Relaxed structures: Co3CuAl2

One point defect at a time was put into Co3CuAl2: Al vacancy (next to 4 Al, 6 Co and 4 Cu); Al vacancy (next to 4 Al, 9 Co and 1 Cu); Cu vacancy. The perfect cell has 24 atoms. Its lattice was held, and the atoms relaxed.

A neutral Al vacancy (next to 4 Al, 6 Co and 4 Cu) in Co3CuAl2 (P4mm), 24-atom cell, spin-polarized, relaxed in PBEsol:
{"group": "I4mm", "cell": {"a": 5.583, "c": 17.508}, "sites": [["Al", "2a", 0, 0, 0.4953], ["Al", "4b", 0, 0.5, 0.0014], ["Al", "8c", 0.2454, 0.2454, 0.2521], ["Co", "2a", 0, 0, 0.1616], ["Co", "2a", 0, 0, 0.3382], ["Co", "2a", 0, 0, 0.6644], ["Co", "2a", 0, 0, 0.8239], ["Co", "4b", 0, 0.5, 0.1644], ["Co", "4b", 0, 0.5, 0.332], ["Co", "8c", 0.2497, 0.2497, 0.5847], ["Cu", "8c", 0.2304, 0.2304, 0.9179]]}

A neutral Al vacancy (next to 4 Al, 9 Co and 1 Cu) in Co3CuAl2 (P4mm), 24-atom cell, spin-polarized, relaxed in PBEsol:
{"group": "I4mm", "cell": {"a": 5.583, "c": 17.508}, "sites": [["Al", "2a", 0, 0, 0.006], ["Al", "4b", 0, 0.5, 0.4993], ["Al", "8c", 0.2481, 0.2481, 0.2536], ["Co", "2a", 0, 0, 0.338], ["Co", "2a", 0, 0, 0.8407], ["Co", "4b", 0, 0.5, 0.3386], ["Co", "8c", 0.2267, 0.2267, 0.5749], ["Co", "8c", 0.2438, 0.2438, 0.4187], ["Cu", "2a", 0, 0, 0.1551], ["Cu", "2a", 0, 0, 0.6698], ["Cu", "4b", 0, 0.5, 0.162]]}

A neutral Cu vacancy in Co3CuAl2 (P4mm), 24-atom cell, spin-polarized, relaxed in PBEsol:
{"group": "I4mm", "cell": {"a": 5.583, "c": 17.508}, "sites": [["Al", "2a", 0, 0, 0.0098], ["Al", "2a", 0, 0, 0.4981], ["Al", "4b", 0, 0.5, 0.0032], ["Al", "8c", 0.2453, 0.2453, 0.7481], ["Co", "2a", 0, 0, 0.3356], ["Co", "2a", 0, 0, 0.8361], ["Co", "4b", 0, 0.5, 0.3344], ["Co", "8c", 0.2364, 0.2364, 0.5841], ["Co", "8c", 0.2467, 0.2467, 0.9149], ["Cu", "2a", 0, 0, 0.1623], ["Cu", "4b", 0, 0.5, 0.1649]]}
